Relaxed structures: SrAg2Se2

In SrAg2Se2, every Sr atom was replaced by Ca, Ba or Pb. Each began in the structure of SrAg2Se2, and the atoms and the lattice relaxed within its symmetry.

SrAg2Se2 (P-3m1), relaxed in BLYP (VASP):
{"group": "P-3m1", "cell": {"a": 4.59, "c": 7.458}, "sites": [["Ag", "2d", "1/3", "2/3", 0.3785], ["Se", "2d", "1/3", "2/3", 0.7613], ["Sr", "1a", 0, 0, 0]]}

BaAg2Se2 (P-3m1), relaxed in HSE06 (our DFT code):
{"group": "P-3m1", "cell": {"a": 4.557, "c": 7.474}, "sites": [["Ag", "2d", "1/3", "2/3", 0.3739], ["Ba", "1a", 0, 0, 0], ["Se", "2d", "1/3", "2/3", 0.7444]]}

BaAg2Se2 (P-3m1), relaxed in PBEsol (our DFT code):
{"group": "P-3m1", "cell": {"a": 4.466, "c": 7.338}, "sites": [["Ag", "2d", "1/3", "2/3", 0.3706], ["Ba", "1a", 0, 0, 0], ["Se", "2d", "1/3", "2/3", 0.7413]]}

BaAg2Se2 (P-3m1), relaxed in r2SCAN (our DFT code):
{"group": "P-3m1", "cell": {"a": 4.545, "c": 7.474}, "sites": [["Ag", "2d", "1/3", "2/3", 0.3747], ["Ba", "1a", 0, 0, 0], ["Se", "2d", "1/3", "2/3", 0.7433]]}

BaAg2Se2 (P-3m1), relaxed in vdW-DF2 (VASP):
{"group": "P-3m1", "cell": {"a": 4.748, "c": 7.687}, "sites": [["Ag", "2d", "1/3", "2/3", 0.3717], ["Ba", "1a", 0, 0, 0], ["Se", "2d", "1/3", "2/3", 0.7499]]}

PbAg2Se2 (P-3m1), relaxed in BLYP (VASP):
{"group": "P-3m1", "cell": {"a": 4.556, "c": 7.598}, "sites": [["Ag", "2d", "1/3", "2/3", 0.3893], ["Pb", "1a", 0, 0, 0], ["Se", "2d", "1/3", "2/3", 0.7619]]}

PbAg2Se2 (P-3m1), relaxed in LDA (SIESTA):
{"group": "P-3m1", "cell": {"a": 4.319, "c": 7.2}, "sites": [["Ag", "2d", "1/3", "2/3", 0.3882], ["Pb", "1a", 0, 0, 0], ["Se", "2d", "1/3", "2/3", 0.7619]]}

BaAg2Se2 (P-3m1), held on the lattice of SrAg2Se2, relaxed in HSE06 (our DFT code):
{"group": "P-3m1", "cell": {"a": 4.461, "c": 7.256}, "sites": [["Ag", "2d", "1/3", "2/3", 0.3711], ["Ba", "1a", 0, 0, 0], ["Se", "2d", "1/3", "2/3", 0.7457]]}

BaAg2Se2 (P-3m1), held on the lattice of SrAg2Se2, relaxed in PBEsol (our DFT code):
{"group": "P-3m1", "cell": {"a": 4.382, "c": 7.126}, "sites": [["Ag", "2d", "1/3", "2/3", 0.3687], ["Ba", "1a", 0, 0, 0], ["Se", "2d", "1/3", "2/3", 0.7437]]}

BaAg2Se2 (P-3m1), held on the lattice of SrAg2Se2, relaxed in r2SCAN (our DFT code):
{"group": "P-3m1", "cell": {"a": 4.441, "c": 7.273}, "sites": [["Ag", "2d", "1/3", "2/3", 0.372], ["Ba", "1a", 0, 0, 0], ["Se", "2d", "1/3", "2/3", 0.7446]]}

BaAg2Se2 (P-3m1), held on the lattice of SrAg2Se2, relaxed in vdW-DF2 (VASP):
{"group": "P-3m1", "cell": {"a": 4.622, "c": 7.517}, "sites": [["Ag", "2d", "1/3", "2/3", 0.3711], ["Ba", "1a", 0, 0, 0], ["Se", "2d", "1/3", "2/3", 0.7504]]}
